Orthorhombic ScMoN3 from first principles

ScMoN3 was modelled from YMoN3 (Ama2) by replacing Y by Sc.

r2SCAN: meta-GGA DFT (our DFT code), gave the structure
HSE06: hybrid DFT (VASP), at the r2SCAN geometry

Computing times, on virtual CPUs of a shared AMD EPYC server
Method | k-points | One run
r2SCAN (our DFT code) | 7×6×6 | 83 s on 1 CPU
SCAN+rVV10 (VASP) | 7×6×6 | not given
HSEsol (VASP) | 4×3×3 | not given
HSE06 (VASP) | 4×3×3 | not given
One run is the wall time to compute the 10-atom cell from scratch, at fixed geometry with those k-points, plus any analysis of its bands, orbitals and charges, which differs between methods.

For the thermal conductivity, force constants were fitted to randomly displaced supercells, with k-meshes of their own, for the phonons' Boltzmann equation with three-phonon, four-phonon and isotope scattering. The crystal is perfect, ordered and at its 0 K volume, and conduction and scattering by electrons are left out. With r2SCAN or PBEsol, half of about 90 measured crystals came within a fifth and nine in ten within a factor of 2, not counting the softest and most anharmonic, for which no value is given. Heat that tunnels between modes is added, by Wigner's formula. A learned potential lacks long-range dipole forces, and is typically 10 to 25% from DFT.

The crystal is orthorhombic (Ama2). Its primitive cell in fractional coordinates:
a, b, c = 3.582, 7.626, 7.626 Å; α, β, γ = 141.09°, 90°, 90°
N 0.75 0.3864 0.2699
N 0.25 0.2699 0.3864
N 0.75 0.0675 0.4783
N 0.25 0.4783 0.0675
N 0.75 0.678 0.9035
N 0.25 0.9035 0.678
Sc 0.75 0.1721 0.8325
Sc 0.25 0.8325 0.1721
Mo 0.75 0.3543 0.5389
Mo 0.25 0.5389 0.3543

Band gap (eV): r2SCAN gives 0.95, HSE06 gives 1.69
Formation energy (eV/atom): r2SCAN gives −0.992
Volume per atom (Å³): r2SCAN gives 13.09
Mean lattice thermal conductivity at 300 K (W/(m K)): r2SCAN gives 4.42

In r2SCAN the gap is indirect; the valence edge is mainly N p; the conduction edge is mainly Mo d and Sc d. With a new fit of force constants to other supercells, with denser k-meshes, and a denser mesh of phonons, r2SCAN gives a mean lattice thermal conductivity at 300 K of 4.94 W/(m K). The machine-learned potential PET-MAD-S 1.6 disagrees on the mean lattice thermal conductivity at 300 K, giving 7.54 W/(m K).

At 0 K, r2SCAN finds no imaginary vibration at the zone centre.